Relaxed structures: FeGe11N12O6

A second Fe atom was put on Ge sites at different distances from the first, in Fe-doped Ge2N2O. All runs used one cell of 30 atoms, in which the atoms and the lattice relaxed.

FeGe11N12O6 (P1), spin-polarized, relaxed in HSE06:
30
Lattice="-4.7001 2.9119 -5.1331 4.7144 2.8897 -5.1582 0.0277 -5.8192 -5.1553" pbc="T T T"
Ge -1.59 -0.897 -12.854
Ge 1.686 -0.908 -12.854
O 0.05 -1.337 -12.394
Ge -3.021 -2.02 -10.285
Ge 3.118 -2.044 -10.29
Ge 1.675 0.85 -10.288
Ge -1.639 0.865 -10.245
O 0.029 1.296 -9.882
N -1.946 -0.774 -9.48
N 2.029 -0.775 -9.522
Ge 1.687 -0.976 -7.753
Ge -1.64 -0.887 -7.691
Ge -3.01 2.021 -7.708
Ge 3.128 2.053 -7.749
O 0.032 -1.286 -7.304
N 2.068 0.701 -6.96
N -2.666 -2.182 -6.906
N 2.739 -2.189 -6.905
N -1.997 0.726 -6.898
N -2.666 3.634 -6.906
N 2.716 3.622 -6.926
Ge -1.705 0.904 -5.109
Fe 1.594 0.897 -5.128
O 0.045 -4.381 -4.832
O -0.087 1.338 -4.646
N 2.015 -0.782 -4.346
N -2.024 -0.735 -4.341
N -2.798 2.163 -4.338
N 2.774 2.189 -4.329
O 0.024 -1.341 -2.166

FeGe11N12O6 (P1), spin-polarized, relaxed in PBEsol:
30
Lattice="-4.6089 2.8856 -5.0768 4.7244 2.9137 -5.1661 0.0317 -5.8151 -5.1303" pbc="T T T"
Ge -1.52 -0.907 -12.81
Ge 1.752 -0.889 -12.827
O 0.123 -1.417 -12.39
Ge 3.131 -2.006 -10.27
Ge 1.714 0.891 -10.26
Ge -2.936 -2.016 -10.23
Ge -1.543 0.872 -10.218
O 0.088 1.4 -9.783
N 2.012 -0.755 -9.507
N -1.836 -0.77 -9.446
Ge 1.713 -0.903 -7.708
Ge -2.95 2.007 -7.656
Ge 3.131 2.016 -7.685
Ge -1.558 -0.899 -7.643
O 0.085 -1.402 -7.235
N -2.669 -2.159 -6.886
N 2.796 -2.161 -6.937
N 2.072 0.721 -6.892
N -1.835 0.752 -6.873
N -2.627 3.643 -6.887
N 2.817 3.664 -6.94
Ge -1.592 0.875 -5.06
Fe 1.605 0.883 -5.144
O 0.045 -4.38 -4.7
O 0.031 1.31 -4.457
N 1.94 -0.769 -4.387
N 2.742 2.182 -4.392
N -1.926 -0.765 -4.313
N -2.686 2.155 -4.326
O 0.043 -1.404 -2.092

FeGe11N12O6 (P1), spin-polarized, relaxed in r2SCAN:
30
Lattice="-4.6121 2.8781 -5.0756 4.7199 2.9054 -5.1582 0.0285 -5.8046 -5.1288" pbc="T T T"
Ge -1.525 -0.909 -12.797
Ge 1.746 -0.892 -12.809
O 0.117 -1.391 -12.378
Ge 3.128 -2.008 -10.258
Ge -2.941 -2.016 -10.223
Ge -1.55 0.861 -10.21
Ge 1.714 0.881 -10.247
O 0.083 1.369 -9.798
N 2.02 -0.758 -9.493
N -1.85 -0.772 -9.434
Ge 1.711 -0.909 -7.703
Ge 3.124 2.011 -7.677
Ge -1.565 -0.9 -7.637
Ge -2.952 2 -7.647
O 0.079 -1.38 -7.25
N -2.66 -2.161 -6.875
N 2.78 -2.164 -6.922
N -1.855 0.742 -6.861
N 2.064 0.717 -6.901
N -2.62 3.628 -6.875
N 2.799 3.647 -6.923
Ge -1.609 0.872 -5.054
Fe 1.601 0.88 -5.137
O 0.045 -4.375 -4.73
O 0.01 1.314 -4.48
N 1.943 -0.781 -4.374
N 2.763 2.178 -4.374
N -1.939 -0.763 -4.305
N -2.695 2.15 -4.316
O 0.04 -1.381 -2.111

FeGe5N6O3 (P1), close pair, spin-polarized, relaxed in HSE06:
30
Lattice="-4.7104 2.8815 -5.1119 4.7616 2.8931 -5.1504 0.0139 -5.8458 -5.1715" pbc="T T T"
Ge -1.598 -0.951 -12.851
Ge 1.721 -0.927 -12.851
O 0.066 -1.344 -12.431
Ge -3.026 -2.052 -10.285
Ge 3.139 -2.061 -10.293
Ge -1.536 0.771 -10.312
Ge 1.737 0.841 -10.275
O 0.068 1.274 -9.875
N -1.989 -0.766 -9.454
N 2.071 -0.783 -9.503
Ge 1.694 -0.957 -7.733
Ge -1.609 -0.915 -7.661
Fe -3.075 1.98 -7.676
Ge 3.09 2.003 -7.673
O 0.053 -1.441 -7.374
N 2.795 -2.189 -6.961
N -2.668 -2.208 -6.9
N -1.913 0.685 -6.869
N 1.964 0.703 -6.929
N 2.732 3.619 -6.895
N -2.655 3.651 -6.873
Ge -1.685 0.87 -5.087
Fe 1.607 0.904 -5.132
O 0.029 -4.457 -4.808
O -0.048 1.264 -4.579
N 2.078 -0.763 -4.455
N -2.055 -0.752 -4.296
N -2.74 2.168 -4.317
N 2.769 2.17 -4.346
O -0.061 -1.385 -2.15

FeGe5N6O3 (P1), close pair, spin-polarized, relaxed in PBEsol:
30
Lattice="-4.702 2.8887 -5.0903 4.7157 2.8409 -5.1277 0.0498 -5.8365 -5.1692" pbc="T T T"
Ge -1.573 -0.975 -12.804
Ge 1.693 -0.989 -12.814
O 0.058 -1.467 -12.332
Ge -3.036 -2.066 -10.251
Ge 3.113 -2.096 -10.26
Ge -1.543 0.785 -10.251
Ge 1.712 0.805 -10.244
O 0.072 1.308 -9.794
N -1.9 -0.833 -9.476
N 2.009 -0.839 -9.488
Ge 1.682 -0.972 -7.694
Ge -1.602 -0.929 -7.672
Fe -3.066 2.004 -7.717
Ge 3.061 1.954 -7.648
O 0.04 -1.458 -7.257
N -2.701 -2.189 -6.911
N 2.796 -2.224 -6.939
N 2.014 0.641 -6.879
N -1.963 0.718 -6.928
N -2.722 3.6 -6.863
N 2.736 3.59 -6.884
Fe 1.633 0.817 -5.087
Ge -1.676 0.895 -5.119
O 0.041 -4.392 -4.747
O -0.034 1.373 -4.698
N 2.078 -0.803 -4.357
N -1.95 -0.755 -4.327
N -2.803 2.126 -4.32
N 2.757 2.107 -4.326
O 0.007 -1.308 -2.071

FeGe5N6O3 (P1), close pair, spin-polarized, relaxed in r2SCAN:
30
Lattice="-4.6919 2.8808 -5.084 4.7267 2.8464 -5.1333 0.0481 -5.8214 -5.1619" pbc="T T T"
Ge -1.558 -0.961 -12.795
Ge 1.711 -0.971 -12.809
O 0.075 -1.429 -12.34
Ge 3.131 -2.078 -10.26
Ge -3.021 -2.053 -10.241
Ge -1.529 0.788 -10.245
Ge 1.73 0.812 -10.242
O 0.086 1.296 -9.813
N -1.905 -0.813 -9.456
N 2.033 -0.824 -9.484
Ge 1.694 -0.964 -7.698
Ge -1.588 -0.927 -7.658
Fe -3.059 1.992 -7.691
Ge 3.069 1.958 -7.648
O 0.055 -1.45 -7.286
N -2.681 -2.186 -6.896
N 2.799 -2.209 -6.932
N -1.931 0.705 -6.901
N 2.007 0.654 -6.9
N -2.708 3.615 -6.857
N 2.738 3.587 -6.883
Fe 1.634 0.84 -5.097
Ge -1.67 0.89 -5.098
O 0.046 -4.387 -4.766
O -0.039 1.355 -4.661
N 2.071 -0.802 -4.365
N -1.959 -0.754 -4.313
N -2.788 2.13 -4.312
N 2.784 2.121 -4.324
O -0.009 -1.318 -2.072

FeGe5N6O3 (P1), middle pair, spin-polarized, relaxed in HSE06:
30
Lattice="-4.766 2.9406 -5.183 4.7308 2.8849 -5.1816 0.0345 -5.8309 -5.1854" pbc="T T T"
Ge -1.626 -0.876 -12.952
Ge 1.644 -0.901 -12.907
O -0.005 -1.408 -12.535
Ge -3.139 -2.056 -10.401
Ge 3.094 -2.056 -10.355
Ge -1.648 0.941 -10.359
Ge 1.666 0.839 -10.346
O 0.004 1.234 -9.885
N 2.059 -0.772 -9.559
N -2.072 -0.725 -9.59
Ge 1.746 -0.979 -7.789
Ge -3.059 2.036 -7.76
Ge 3.124 2.08 -7.808
Fe -1.608 -0.889 -7.72
O 0.119 -1.292 -7.334
N 2.862 -2.166 -6.969
N 2.117 0.701 -6.986
N 2.678 3.628 -6.96
N -2.751 3.685 -6.981
N -2.756 -2.201 -6.926
N -2.065 0.781 -6.927
Ge -1.761 0.93 -5.156
Fe 1.577 0.892 -5.145
O 0.025 -4.41 -4.869
O -0.12 1.321 -4.712
N 2.027 -0.811 -4.364
N -2.087 -0.707 -4.366
N -2.822 2.208 -4.349
N 2.753 2.191 -4.343
O 0.011 -1.297 -2.203

FeGe5N6O3 (P1), middle pair, spin-polarized, relaxed in PBEsol:
30
Lattice="-4.6509 2.8888 -5.1269 4.6863 2.9446 -5.1273 -0.0335 -5.8305 -5.1257" pbc="T T T"
Ge -1.649 -0.903 -12.84
Ge 1.625 -0.881 -12.815
O -0.015 -1.419 -12.4
Ge -3.067 -2.032 -10.251
Ge -1.635 0.875 -10.253
Ge 1.636 0.894 -10.262
Ge 3.005 -2.003 -10.249
O -0.006 1.392 -9.818
N 1.894 -0.752 -9.472
N -2 -0.75 -9.443
Fe -1.572 -0.893 -7.677
Ge 1.655 -0.868 -7.663
Ge -3 2.024 -7.694
Ge 3.08 2.048 -7.686
O 0.033 -1.303 -7.061
N -2.705 -2.2 -6.921
N 2.734 -2.15 -6.924
N -1.869 0.771 -6.928
N 2.045 0.752 -6.874
N -2.699 3.667 -6.92
N 2.752 3.685 -6.924
Ge -1.635 0.866 -5.107
Fe 1.572 0.898 -5.127
O -0.048 -4.406 -4.691
O -0.025 1.307 -4.478
N 1.921 -0.748 -4.373
N -2.74 2.146 -4.37
N 2.697 2.198 -4.37
N -1.986 -0.772 -4.346
O 0.029 -1.398 -2.116

FeGe5N6O3 (P1), middle pair, spin-polarized, relaxed in r2SCAN:
30
Lattice="-4.6518 2.8833 -5.1213 4.6965 2.9343 -5.1328 -0.0245 -5.8122 -5.1241" pbc="T T T"
Ge -1.632 -0.902 -12.832
Ge 1.635 -0.875 -12.805
O 0 -1.414 -12.415
Ge 1.649 0.892 -10.255
Ge -3.06 -2.024 -10.248
Ge 3.025 -1.997 -10.248
Ge -1.62 0.878 -10.249
O 0.007 1.372 -9.821
N -1.983 -0.748 -9.457
N 1.926 -0.746 -9.466
Fe -1.559 -0.891 -7.669
Ge 1.683 -0.873 -7.666
Ge -2.999 2.017 -7.688
Ge 3.088 2.046 -7.686
O 0.066 -1.305 -7.087
N -2.723 -2.194 -6.901
N 2.758 -2.146 -6.921
N 2.054 0.749 -6.887
N -1.877 0.78 -6.906
N -2.69 3.654 -6.914
N 2.747 3.671 -6.918
Ge -1.647 0.871 -5.092
Fe 1.571 0.898 -5.129
O -0.036 -4.396 -4.722
O -0.036 1.317 -4.497
N 1.93 -0.761 -4.366
N -2.741 2.149 -4.352
N 2.721 2.196 -4.363
N -1.99 -0.764 -4.334
O 0.028 -1.373 -2.133

FeGe5N6O3 (P1), far pair, spin-polarized, relaxed in HSE06:
30
Lattice="-4.686 2.906 -5.1082 4.7636 2.8933 -5.1855 0.0509 -5.8424 -5.1702" pbc="T T T"
Ge 1.772 -0.968 -12.907
Ge -1.524 -0.911 -12.842
O 0.133 -1.32 -12.408
Ge -2.984 -2.06 -10.287
Ge 3.183 -2.081 -10.319
Fe 1.653 0.83 -10.333
Ge -1.632 0.851 -10.215
O 0.022 1.229 -9.732
N 2.074 -0.829 -9.566
N -1.94 -0.798 -9.47
Ge 1.748 -0.979 -7.79
Ge 3.203 2.055 -7.797
Ge -1.564 -0.883 -7.697
Ge -2.978 2.018 -7.694
O 0.095 -1.298 -7.313
N 2.147 0.695 -6.993
N -2.604 -2.218 -6.92
N 2.795 -2.192 -6.916
N -1.962 0.714 -6.903
N -2.618 3.632 -6.888
N 2.77 3.612 -6.939
Fe 1.633 0.907 -5.159
Ge -1.659 0.891 -5.108
O 0.065 -4.426 -4.846
O -0.041 1.407 -4.72
N 1.993 -0.786 -4.365
N -1.977 -0.727 -4.348
N -2.78 2.142 -4.343
N 2.82 2.177 -4.334
O 0.047 -1.318 -2.135

FeGe5N6O3 (P1), far pair, spin-polarized, relaxed in PBEsol:
30
Lattice="-4.5474 2.8756 -5.0245 4.7825 2.9345 -5.2066 0.0638 -5.8423 -5.1331" pbc="T T T"
Ge 1.887 -0.897 -12.861
Ge -1.397 -0.913 -12.77
O 0.259 -1.409 -12.395
Ge 3.21 -2.02 -10.303
Fe 1.737 0.873 -10.295
Ge -2.857 -2.048 -10.208
Ge -1.452 0.844 -10.16
N 2.063 -0.785 -9.552
O 0.171 1.279 -9.567
N -1.78 -0.797 -9.411
Ge 1.795 -0.886 -7.735
Ge 3.205 2.037 -7.74
Ge -1.468 -0.911 -7.611
Ge -2.86 2.015 -7.634
O 0.183 -1.399 -7.223
N 2.9 3.678 -6.968
N 2.89 -2.145 -6.949
N 2.172 0.736 -6.917
N -1.751 0.751 -6.864
N -2.541 3.656 -6.857
N -2.538 -2.207 -6.832
Fe 1.672 0.9 -5.176
Ge -1.539 0.865 -5.046
O 0.066 -4.42 -4.688
O 0.1 1.296 -4.47
N 1.987 -0.754 -4.417
N 2.781 2.198 -4.409
N -1.93 -0.76 -4.319
N -2.645 2.145 -4.32
O 0.072 -1.393 -2.125

FeGe5N6O3 (P1), far pair, spin-polarized, relaxed in r2SCAN:
30
Lattice="-4.5617 2.8644 -5.0289 4.7777 2.9202 -5.1949 0.0568 -5.8268 -5.1353" pbc="T T T"
Ge -1.413 -0.923 -12.762
Ge 1.868 -0.915 -12.849
O 0.24 -1.4 -12.393
Ge 3.208 -2.025 -10.294
Fe 1.723 0.862 -10.283
Ge -2.872 -2.049 -10.205
Ge -1.48 0.836 -10.155
O 0.138 1.283 -9.587
N 2.059 -0.805 -9.537
N -1.801 -0.801 -9.405
Ge 1.787 -0.899 -7.728
Ge 3.201 2.021 -7.728
Ge -1.481 -0.916 -7.611
Ge -2.876 1.999 -7.625
O 0.169 -1.383 -7.24
N 2.869 -2.153 -6.932
N -1.783 0.732 -6.854
N 2.156 0.725 -6.927
N 2.88 3.649 -6.948
N -2.554 -2.21 -6.848
N -2.545 3.632 -6.848
Fe 1.659 0.901 -5.171
Ge -1.554 0.861 -5.044
O 0.065 -4.405 -4.726
O 0.074 1.34 -4.511
N 1.969 -0.767 -4.401
N 2.806 2.189 -4.388
N -1.91 -0.758 -4.31
N -2.661 2.132 -4.313
O 0.069 -1.373 -2.125
